Relaxed structures: BaCaTe4

In BaCaTe4, a fraction x of the Ba atoms was replaced by Sr. Every composition used one cell of 12 atoms with 2 of these sites, and the atoms and the lattice relaxed.

BaCaTe4 (P4/nbm), relaxed in PBEsol (GPAW):
{"group": "P4/nbm", "origin": 2, "cell": {"a": 6.895, "c": 8.445}, "sites": [["Ba", "2a", 0.25, 0.25, 0], ["Ca", "2b", 0.25, 0.25, 0.5], ["Te", "8m", 0.1066, 0.6066, 0.2746]]}

BaCaTe4 (P4/nbm), relaxed in MS0 (VASP):
{"group": "P4/nbm", "origin": 2, "cell": {"a": 7.032, "c": 8.625}, "sites": [["Ba", "2a", 0.25, 0.25, 0], ["Ca", "2b", 0.25, 0.25, 0.5], ["Te", "8m", 0.1097, 0.6097, 0.2729]]}

BaSrCa2Te8 (P422), relaxed in PBEsol (GPAW):
{"group": "P422", "cell": {"a": 6.863, "c": 8.304}, "sites": [["Ba", "1c", 0.5, 0.5, 0], ["Ca", "1b", 0, 0, 0.5], ["Ca", "1d", 0.5, 0.5, 0.5], ["Sr", "1a", 0, 0, 0], ["Te", "8p", 0.1362, 0.3482, 0.2681]]}

BaSrCa2Te8 (P422), relaxed in r2SCAN (VASP):
{"group": "P422", "cell": {"a": 7.013, "c": 8.408}, "sites": [["Ba", "1c", 0.5, 0.5, 0], ["Ca", "1b", 0, 0, 0.5], ["Ca", "1d", 0.5, 0.5, 0.5], ["Sr", "1a", 0, 0, 0], ["Te", "8p", 0.1347, 0.3526, 0.267]]}

BaSrCa2Te8 (P422), relaxed in MS0 (VASP):
{"group": "P422", "cell": {"a": 6.995, "c": 8.49}, "sites": [["Ba", "1c", 0.5, 0.5, 0], ["Ca", "1b", 0, 0, 0.5], ["Ca", "1d", 0.5, 0.5, 0.5], ["Sr", "1a", 0, 0, 0], ["Te", "8p", 0.134, 0.3521, 0.2669]]}

SrCaTe4 (P4/nbm), relaxed in MS0 (VASP):
{"group": "P4/nbm", "origin": 2, "cell": {"a": 6.959, "c": 8.336}, "sites": [["Ca", "2b", 0.25, 0.25, 0.5], ["Sr", "2a", 0.25, 0.25, 0], ["Te", "8m", 0.1082, 0.6082, 0.2615]]}
